Relaxed structures: MgCdZnS3

In MgCdZnS3, every S atom was replaced by O, Se or Te. Each began in the structure of MgCdZnS3, and the atoms and the lattice relaxed within its symmetry.

MgCdZnS3 (P3m1), relaxed in PBE+D3 (Quantum ESPRESSO):
{"group": "P3m1", "cell": {"a": 3.972, "c": 9.814}, "sites": [["Cd", "1c", "2/3", "1/3", 0.3252], ["Mg", "1a", 0, 0, 0.6756], ["S", "1a", 0, 0, 0.4282], ["S", "1b", "1/3", "2/3", 0.7575], ["S", "1c", "2/3", "1/3", 0.0678], ["Zn", "1b", "1/3", "2/3", 0.9957]]}

MgCdZnO3 (P3m1), relaxed in PBEsol (VASP):
{"group": "P3m1", "cell": {"a": 3.318, "c": 8.325}, "sites": [["Cd", "1c", "2/3", "1/3", 0.3254], ["Mg", "1a", 0, 0, 0.6794], ["O", "1a", 0, 0, 0.4452], ["O", "1b", "1/3", "2/3", 0.7514], ["O", "1c", "2/3", "1/3", 0.0619], ["Zn", "1b", "1/3", "2/3", 0.9867]]}

MgCdZnSe3 (P3m1), relaxed in PBEsol (VASP):
{"group": "P3m1", "cell": {"a": 4.156, "c": 10.262}, "sites": [["Cd", "1c", "2/3", "1/3", 0.325], ["Mg", "1a", 0, 0, 0.6745], ["Se", "1a", 0, 0, 0.4246], ["Se", "1b", "1/3", "2/3", 0.7594], ["Se", "1c", "2/3", "1/3", 0.0689], ["Zn", "1b", "1/3", "2/3", 0.9976]]}

MgCdZnSe3 (P3m1), relaxed in r2SCAN (VASP):
{"group": "P3m1", "cell": {"a": 4.173, "c": 10.311}, "sites": [["Cd", "1c", "2/3", "1/3", 0.3254], ["Mg", "1a", 0, 0, 0.675], ["Se", "1a", 0, 0, 0.4265], ["Se", "1b", "1/3", "2/3", 0.7581], ["Se", "1c", "2/3", "1/3", 0.0686], ["Zn", "1b", "1/3", "2/3", 0.9963]]}

MgCdZnTe3 (P3m1), relaxed in PBEsol (VASP):
{"group": "P3m1", "cell": {"a": 4.47, "c": 11.041}, "sites": [["Cd", "1c", "2/3", "1/3", 0.3249], ["Mg", "1a", 0, 0, 0.6722], ["Te", "1a", 0, 0, 0.4203], ["Te", "1b", "1/3", "2/3", 0.7612], ["Te", "1c", "2/3", "1/3", 0.0712], ["Zn", "1b", "1/3", "2/3", 0.0002]]}

MgCdZnTe3 (P3m1), relaxed in PBE+D3 (Quantum ESPRESSO):
{"group": "P3m1", "cell": {"a": 4.484, "c": 11.073}, "sites": [["Cd", "1c", "2/3", "1/3", 0.3254], ["Mg", "1a", 0, 0, 0.6728], ["Te", "1a", 0, 0, 0.4226], ["Te", "1b", "1/3", "2/3", 0.7589], ["Te", "1c", "2/3", "1/3", 0.0713], ["Zn", "1b", "1/3", "2/3", 0.9991]]}

MgCdZnSe3 (P3m1), held on the lattice of MgCdZnS3, relaxed in PBEsol (VASP):
{"group": "P3m1", "cell": {"a": 3.96, "c": 9.789}, "sites": [["Cd", "1c", "2/3", "1/3", 0.3225], ["Mg", "1a", 0, 0, 0.6754], ["Se", "1a", 0, 0, 0.4276], ["Se", "1b", "1/3", "2/3", 0.759], ["Se", "1c", "2/3", "1/3", 0.0665], ["Zn", "1b", "1/3", "2/3", 0.999]]}

MgCdZnSe3 (P3m1), held on the lattice of MgCdZnS3, relaxed in r2SCAN (VASP):
{"group": "P3m1", "cell": {"a": 3.979, "c": 9.842}, "sites": [["Cd", "1c", "2/3", "1/3", 0.3229], ["Mg", "1a", 0, 0, 0.676], ["Se", "1a", 0, 0, 0.4291], ["Se", "1b", "1/3", "2/3", 0.7579], ["Se", "1c", "2/3", "1/3", 0.0664], ["Zn", "1b", "1/3", "2/3", 0.9977]]}
